Relaxed structures: RuFe2Ga

One point defect at a time was put into RuFe2Ga: Ru-on-Fe antisite (next to 4 Fe and 4 Ru); Ru vacancy. The perfect cell has 32 atoms. Its lattice was held, and the atoms relaxed.

RuFe2Ga (F-43m), spin-polarized, relaxed in r2SCAN:
{"group": "F-43m", "cell": {"a": 5.894}, "sites": [["Fe", "4a", 0, 0, 0], ["Fe", "4d", 0.25, 0.25, 0.75], ["Ga", "4c", 0.25, 0.25, 0.25], ["Ru", "4b", 0, 0, 0.5]]}

RuFe2Ga (F-43m), spin-polarized, relaxed in PBEsol:
{"group": "F-43m", "cell": {"a": 5.823}, "sites": [["Fe", "4a", 0, 0, 0], ["Fe", "4d", 0.25, 0.25, 0.75], ["Ga", "4c", 0.25, 0.25, 0.25], ["Ru", "4b", 0, 0, 0.5]]}

A neutral Ru-on-Fe antisite (next to 4 Fe and 4 Ru) in RuFe2Ga (F-43m), 32-atom cell, spin-polarized, relaxed in r2SCAN:
{"group": "F-43m", "cell": {"a": 11.788}, "sites": [["Fe", "4c", 0.25, 0.25, 0.25], ["Fe", "16e", 0.1235, 0.1235, 0.6235], ["Fe", "16e", 0.1248, 0.1248, 0.1248], ["Fe", "24f", 0, 0, 0.2506], ["Ga", "4a", 0, 0, 0], ["Ga", "4b", 0, 0, 0.5], ["Ga", "24g", 0.0008, 0.25, 0.75], ["Ru", "4d", 0.25, 0.25, 0.75], ["Ru", "16e", 0.1231, 0.1231, 0.8769], ["Ru", "16e", 0.1253, 0.1253, 0.3747]]}

A neutral Ru-on-Fe antisite (next to 4 Fe and 4 Ru) in RuFe2Ga (F-43m), 32-atom cell, spin-polarized, relaxed in PBEsol:
{"group": "F-43m", "cell": {"a": 11.646}, "sites": [["Fe", "4c", 0.25, 0.25, 0.25], ["Fe", "16e", 0.1238, 0.1238, 0.6238], ["Fe", "16e", 0.1247, 0.1247, 0.1247], ["Fe", "24f", 0, 0, 0.2504], ["Ga", "4a", 0, 0, 0], ["Ga", "4b", 0, 0, 0.5], ["Ga", "24g", 0.0002, 0.25, 0.25], ["Ru", "4d", 0.25, 0.25, 0.75], ["Ru", "16e", 0.1238, 0.1238, 0.8762], ["Ru", "16e", 0.1252, 0.1252, 0.3748]]}

A neutral Ru vacancy in RuFe2Ga (F-43m), 32-atom cell, spin-polarized, relaxed in r2SCAN:
{"group": "F-43m", "cell": {"a": 11.788}, "sites": [["Fe", "4a", 0, 0, 0], ["Fe", "4b", 0, 0, 0.5], ["Fe", "16e", 0.1257, 0.1257, 0.6257], ["Fe", "16e", 0.1266, 0.1266, 0.1266], ["Fe", "24g", 0.0033, 0.25, 0.25], ["Ga", "16e", 0.1242, 0.1242, 0.3758], ["Ga", "16e", 0.1348, 0.1348, 0.8652], ["Ru", "4c", 0.25, 0.25, 0.25], ["Ru", "24f", 0, 0, 0.2448]]}

A neutral Ru vacancy in RuFe2Ga (F-43m), 32-atom cell, spin-polarized, relaxed in PBEsol:
{"group": "F-43m", "cell": {"a": 11.646}, "sites": [["Fe", "4a", 0, 0, 0], ["Fe", "4b", 0, 0, 0.5], ["Fe", "16e", 0.1251, 0.1251, 0.1251], ["Fe", "16e", 0.1262, 0.1262, 0.6262], ["Fe", "24g", 0.0043, 0.25, 0.25], ["Ga", "16e", 0.1242, 0.1242, 0.3758], ["Ga", "16e", 0.138, 0.138, 0.862], ["Ru", "4c", 0.25, 0.25, 0.25], ["Ru", "24f", 0, 0, 0.2441]]}
